Relaxed structures: NbRh2

In NbRh2 at 4.5 GPa, every Rh atom was replaced by Al, Co or Ru. Each began in the structure of NbRh2, and the atoms and the lattice relaxed at 4.5 GPa within its symmetry.

NbAl2 (P6422), at 4.5 GPa, relaxed in PBE (VASP):
{"group": "P6_422", "cell": {"a": 4.954, "c": 6.943}, "sites": [["Al", "6j", 0.1724, 0.3448, 0.5], ["Nb", "3d", 0, 0.5, "5/6"]]}

NbRu2 (P6422), at 4.5 GPa, relaxed in PBE (VASP):
{"group": "P6_422", "cell": {"a": 4.822, "c": 6.78}, "sites": [["Nb", "3d", 0, 0.5, "5/6"], ["Ru", "6j", 0.1715, 0.343, 0.5]]}
